Relaxed structures: GaAlNAs

Hydrostatic pressure was applied to GaAlNAs. The atoms and the lattice relaxed at each pressure.

GaAlNAs (P3m1), relaxed in LDA+SOC (VASP):
{"group": "P3m1", "cell": {"a": 3.535, "c": 5.946}, "sites": [["Al", "1a", 0, 0, 0.5562], ["As", "1c", "2/3", "1/3", 0.3656], ["Ga", "1c", "2/3", "1/3", 0.9594], ["N", "1a", 0, 0, 0.8708]]}

GaAlNAs (P3m1), relaxed in r2SCAN+D3(BJ)-ATM (our DFT code):
{"group": "P3m1", "cell": {"a": 3.569, "c": 5.933}, "sites": [["Al", "1a", 0, 0, 0.5534], ["As", "1c", "2/3", "1/3", 0.3685], ["Ga", "1c", "2/3", "1/3", 0.9611], ["N", "1a", 0, 0, 0.869]]}

GaAlNAs (P3m1), relaxed in TM (VASP):
{"group": "P3m1", "cell": {"a": 3.567, "c": 5.961}, "sites": [["Al", "1a", 0, 0, 0.5557], ["As", "1c", "2/3", "1/3", 0.3671], ["Ga", "1c", "2/3", "1/3", 0.9588], ["N", "1a", 0, 0, 0.8704]]}

GaAlNAs (P3m1), relaxed in HSE06 (our DFT code):
{"group": "P3m1", "cell": {"a": 3.579, "c": 5.949}, "sites": [["Al", "1a", 0, 0, 0.5536], ["As", "1c", "2/3", "1/3", 0.3691], ["Ga", "1c", "2/3", "1/3", 0.9604], ["N", "1a", 0, 0, 0.8688]]}

GaAlNAs (P3m1), relaxed in LDA (CP2K):
{"group": "P3m1", "cell": {"a": 3.54, "c": 5.927}, "sites": [["Al", "1a", 0, 0, 0.555], ["As", "1c", "2/3", "1/3", 0.3681], ["Ga", "1c", "2/3", "1/3", 0.9595], ["N", "1a", 0, 0, 0.8693]]}

GaAlNAs (P3m1), at 3 GPa, relaxed in r2SCAN (our DFT code):
{"group": "P3m1", "cell": {"a": 3.544, "c": 5.909}, "sites": [["Al", "1a", 0, 0, 0.5538], ["As", "1c", "2/3", "1/3", 0.3676], ["Ga", "1c", "2/3", "1/3", 0.9609], ["N", "1a", 0, 0, 0.8697]]}

GaAlNAs (P3m1), at 3 GPa, relaxed in PBEsol (our DFT code):
{"group": "P3m1", "cell": {"a": 3.523, "c": 5.941}, "sites": [["Al", "1a", 0, 0, 0.5566], ["As", "1c", "2/3", "1/3", 0.3649], ["Ga", "1c", "2/3", "1/3", 0.9588], ["N", "1a", 0, 0, 0.8716]]}

GaAlNAs (P3m1), at 3 GPa, relaxed in LDA+SOC (VASP):
{"group": "P3m1", "cell": {"a": 3.497, "c": 5.909}, "sites": [["Al", "1a", 0, 0, 0.5568], ["As", "1c", "2/3", "1/3", 0.3641], ["Ga", "1c", "2/3", "1/3", 0.9593], ["N", "1a", 0, 0, 0.8718]]}

GaAlNAs (P3m1), at 3 GPa, relaxed in r2SCAN+D3(BJ)-ATM (our DFT code):
{"group": "P3m1", "cell": {"a": 3.531, "c": 5.896}, "sites": [["Al", "1a", 0, 0, 0.554], ["As", "1c", "2/3", "1/3", 0.3671], ["Ga", "1c", "2/3", "1/3", 0.9608], ["N", "1a", 0, 0, 0.8701]]}

GaAlNAs (P3m1), at 3 GPa, relaxed in TM (VASP):
{"group": "P3m1", "cell": {"a": 3.528, "c": 5.916}, "sites": [["Al", "1a", 0, 0, 0.557], ["As", "1c", "2/3", "1/3", 0.3658], ["Ga", "1c", "2/3", "1/3", 0.9569], ["N", "1a", 0, 0, 0.8724]]}

GaAlNAs (P3m1), at 3 GPa, relaxed in HSE06 (our DFT code):
{"group": "P3m1", "cell": {"a": 3.541, "c": 5.911}, "sites": [["Al", "1a", 0, 0, 0.5542], ["As", "1c", "2/3", "1/3", 0.3677], ["Ga", "1c", "2/3", "1/3", 0.9602], ["N", "1a", 0, 0, 0.8699]]}

GaAlNAs (P3m1), at 3 GPa, relaxed in LDA (CP2K):
{"group": "P3m1", "cell": {"a": 3.502, "c": 5.887}, "sites": [["Al", "1a", 0, 0, 0.5556], ["As", "1c", "2/3", "1/3", 0.3667], ["Ga", "1c", "2/3", "1/3", 0.9594], ["N", "1a", 0, 0, 0.8704]]}

GaAlNAs (P3m1), at 6 GPa, relaxed in r2SCAN (our DFT code):
{"group": "P3m1", "cell": {"a": 3.509, "c": 5.875}, "sites": [["Al", "1a", 0, 0, 0.5544], ["As", "1c", "2/3", "1/3", 0.3663], ["Ga", "1c", "2/3", "1/3", 0.9606], ["N", "1a", 0, 0, 0.8707]]}

GaAlNAs (P3m1), at 6 GPa, relaxed in PBEsol (our DFT code):
{"group": "P3m1", "cell": {"a": 3.488, "c": 5.904}, "sites": [["Al", "1a", 0, 0, 0.5571], ["As", "1c", "2/3", "1/3", 0.3636], ["Ga", "1c", "2/3", "1/3", 0.9587], ["N", "1a", 0, 0, 0.8726]]}

GaAlNAs (P3m1), at 6 GPa, relaxed in LDA+SOC (VASP):
{"group": "P3m1", "cell": {"a": 3.463, "c": 5.875}, "sites": [["Al", "1a", 0, 0, 0.5573], ["As", "1c", "2/3", "1/3", 0.3628], ["Ga", "1c", "2/3", "1/3", 0.9592], ["N", "1a", 0, 0, 0.8727]]}

GaAlNAs (P3m1), at 6 GPa, relaxed in r2SCAN+D3(BJ)-ATM (our DFT code):
{"group": "P3m1", "cell": {"a": 3.497, "c": 5.862}, "sites": [["Al", "1a", 0, 0, 0.5546], ["As", "1c", "2/3", "1/3", 0.3659], ["Ga", "1c", "2/3", "1/3", 0.9606], ["N", "1a", 0, 0, 0.871]]}

GaAlNAs (P3m1), at 6 GPa, relaxed in TM (VASP):
{"group": "P3m1", "cell": {"a": 3.491, "c": 5.889}, "sites": [["Al", "1a", 0, 0, 0.5571], ["As", "1c", "2/3", "1/3", 0.364], ["Ga", "1c", "2/3", "1/3", 0.9583], ["N", "1a", 0, 0, 0.8725]]}

GaAlNAs (P3m1), at 6 GPa, relaxed in HSE06 (our DFT code):
{"group": "P3m1", "cell": {"a": 3.507, "c": 5.876}, "sites": [["Al", "1a", 0, 0, 0.5547], ["As", "1c", "2/3", "1/3", 0.3665], ["Ga", "1c", "2/3", "1/3", 0.96], ["N", "1a", 0, 0, 0.8708]]}

GaAlNAs (P3m1), at 6 GPa, relaxed in LDA (CP2K):
{"group": "P3m1", "cell": {"a": 3.468, "c": 5.852}, "sites": [["Al", "1a", 0, 0, 0.556], ["As", "1c", "2/3", "1/3", 0.3655], ["Ga", "1c", "2/3", "1/3", 0.9593], ["N", "1a", 0, 0, 0.8712]]}

GaAlNAs (P3m1), at 9 GPa, relaxed in r2SCAN (our DFT code):
{"group": "P3m1", "cell": {"a": 3.478, "c": 5.844}, "sites": [["Al", "1a", 0, 0, 0.555], ["As", "1c", "2/3", "1/3", 0.3651], ["Ga", "1c", "2/3", "1/3", 0.9604], ["N", "1a", 0, 0, 0.8715]]}

GaAlNAs (P3m1), at 9 GPa, relaxed in PBEsol (our DFT code):
{"group": "P3m1", "cell": {"a": 3.456, "c": 5.872}, "sites": [["Al", "1a", 0, 0, 0.5576], ["As", "1c", "2/3", "1/3", 0.3624], ["Ga", "1c", "2/3", "1/3", 0.9586], ["N", "1a", 0, 0, 0.8734]]}

GaAlNAs (P3m1), at 9 GPa, relaxed in LDA+SOC (VASP):
{"group": "P3m1", "cell": {"a": 3.433, "c": 5.845}, "sites": [["Al", "1a", 0, 0, 0.5578], ["As", "1c", "2/3", "1/3", 0.3617], ["Ga", "1c", "2/3", "1/3", 0.959], ["N", "1a", 0, 0, 0.8735]]}

GaAlNAs (P3m1), at 9 GPa, relaxed in r2SCAN+D3(BJ)-ATM (our DFT code):
{"group": "P3m1", "cell": {"a": 3.467, "c": 5.833}, "sites": [["Al", "1a", 0, 0, 0.5551], ["As", "1c", "2/3", "1/3", 0.3647], ["Ga", "1c", "2/3", "1/3", 0.9604], ["N", "1a", 0, 0, 0.8718]]}

GaAlNAs (P3m1), at 9 GPa, relaxed in TM (VASP):
{"group": "P3m1", "cell": {"a": 3.46, "c": 5.861}, "sites": [["Al", "1a", 0, 0, 0.5575], ["As", "1c", "2/3", "1/3", 0.3627], ["Ga", "1c", "2/3", "1/3", 0.9588], ["N", "1a", 0, 0, 0.873]]}

GaAlNAs (P3m1), at 9 GPa, relaxed in HSE06 (our DFT code):
{"group": "P3m1", "cell": {"a": 3.476, "c": 5.846}, "sites": [["Al", "1a", 0, 0, 0.5552], ["As", "1c", "2/3", "1/3", 0.3654], ["Ga", "1c", "2/3", "1/3", 0.9598], ["N", "1a", 0, 0, 0.8716]]}

GaAlNAs (P3m1), at 9 GPa, relaxed in LDA (CP2K):
{"group": "P3m1", "cell": {"a": 3.438, "c": 5.821}, "sites": [["Al", "1a", 0, 0, 0.5565], ["As", "1c", "2/3", "1/3", 0.3644], ["Ga", "1c", "2/3", "1/3", 0.9592], ["N", "1a", 0, 0, 0.8719]]}
